Mg2Ga (P4/nmm)

Mg2Ga was derived from Mg2Si (P4/nmm) by replacing Si by Ga.

How was it computed?
r2SCAN: meta-GGA DFT (our DFT code), gave the structure
PBEsol: plane-wave DFT (our DFT code), relaxed for itself

Computing times, on virtual CPUs of a shared AMD EPYC server
Method | k-points | One run
r2SCAN (our DFT code) | 9×9×5 | 25 s on 1 CPU
PBEsol (our DFT code) | 9×9×5 | 14 s on 1 CPU
LAK (VASP) | 9×9×5 | not given
HSE06 (our DFT code) | 7×7×4 | 49 s on 2 CPUs
HSE12s (our DFT code) | 7×7×4 | 58 s on 2 CPUs
One run is the wall time to compute the 6-atom cell from scratch, at fixed geometry with those k-points, plus any analysis of its bands, orbitals and charges, which differs between methods.

A machine-learned potential finds that this structure, once disturbed, distorts and gains at least 22 meV per atom. The plasma energy is the unscreened one, from the bands' slopes on the Fermi surface, which was sampled on a fine grid of its own, and not on the k-mesh. It is not the plasmon's energy, which is shifted by transitions between bands. Among metals that have been measured, Drude fits to optical data mostly come within 10% of such values for simple and noble metals. They are up to about 40% lower for transition metals and their compounds, and lower still for strongly correlated ones. The mean over directions is a root mean square, and can be far from the value in any one direction: here the values in the basal plane and along c differ by a factor of up to 1.7. The product ρλ of resistivity and mean free path follows from the Fermi surface alone, which was sampled on a fine grid of its own, and not on the k-mesh. It assumes one mean free path λ for all electrons, and gives neither ρ nor λ by itself. The smaller it is, the less resistivity a thin film's or wire's surfaces add. As a guide to real films it is rough: among metals that have been measured, fits to resistivity against thickness match it for some, and are larger for most, at times tenfold. The mean over directions is a harmonic one, and can be far from the value in any one direction: here the values in the basal plane and along c differ by a factor of up to 2.2.

Where are the atoms?
The crystal is tetragonal (P4/nmm). Its primitive cell in extended XYZ format, in Å:
6
Lattice="4.108 0 0 0 4.108 0 0 0 7.307" pbc="T T T"
Mg 0 0 0
Mg 2.054 2.054 0
Mg 2.054 0 2.628
Mg 0 2.054 4.679
Ga 2.054 0 5.369
Ga 0 2.054 1.938

What does the calculation predict?
Method | Formation energy (eV/atom) | Volume per atom (Å³) | Drude plasma energy (mean over directions), in eV | Resistivity times mean free path, ρλ (mean over directions), in 10⁻¹⁶ Ω m²
r2SCAN | −0.107 | 20.55 | 6.36 | 12.4
PBEsol | −0.100 | 20.47 | 6.42 | 11.9

It has no band gap in r2SCAN. It has none in HSE06 or HSE12s either.

What is known of its stability?
At 0 K, the machine-learned potential MACE-MPA-0 finds no imaginary vibration in a supercell of 24 atoms.